Crystal record: TiMnO4 (Cmmm)

This crystal was modelled from CrMnO4 (P2/m; itself made from MnO2 by substitution) by replacing Cr by Ti.

How was it computed?
We optimised the atoms and lattice with plane-wave PBEsol in VASP, keeping the symmetry. For comparison we relaxed it with the machine-learned potential SevenNet-0.

Computing times, on virtual CPUs of a shared server
Method | k-points | One run
PBEsol (VASP) | 9×14×9 | 2 min on 4 CPUs
SevenNet-0 | n/a | under 1 s on 1 CPU
One run is the wall time to compute the 6-atom cell from scratch, at fixed geometry with those k-points, plus any analysis of its bands, orbitals and charges, which differs between methods.

PBEsol often misses the gap of magnetic compounds like this one. The formation energy's elemental references include antiferromagnetic fcc Mn. Bulk TiMnO4 was computed with one antiparallel order, which can lower its symmetry. At its relaxed geometry under PBEsol, the parallel order ends within 15 meV per magnetic atom, so the true order is left open.

Where are the atoms?
data_TiMnO4
_symmetry_space_group_name_H-M 'Cmmm'
_symmetry_Int_Tables_number 65
_cell_length_a 6.327
_cell_length_b 6.384
_cell_length_c 2.898
_cell_angle_alpha 90
_cell_angle_beta 90
_cell_angle_gamma 90
loop_
_atom_site_label
_atom_site_fract_x
_atom_site_fract_y
_atom_site_fract_z
O1 0.2011 0 0.5
O2 0 0.3102 0
Ti1 0 0 0
Mn1 0 0.5 0.5

Ti has 6 O at 1.93 to 1.98 Å; Mn has 6 O at 1.89 Å.

What does the calculation predict?
Formation energy (eV/atom): PBEsol gives −2.438
Spin moment per atom (μB): PBEsol gives 0.50
Volume per atom (Å³): PBEsol gives 9.76, SevenNet-0 gives 10.21
Bulk modulus (GPa): SevenNet-0 gives 189

It has no band gap in PBEsol.

What is known of its stability?
At 0 K, SevenNet-0 finds no imaginary vibration in a supercell of 48 atoms.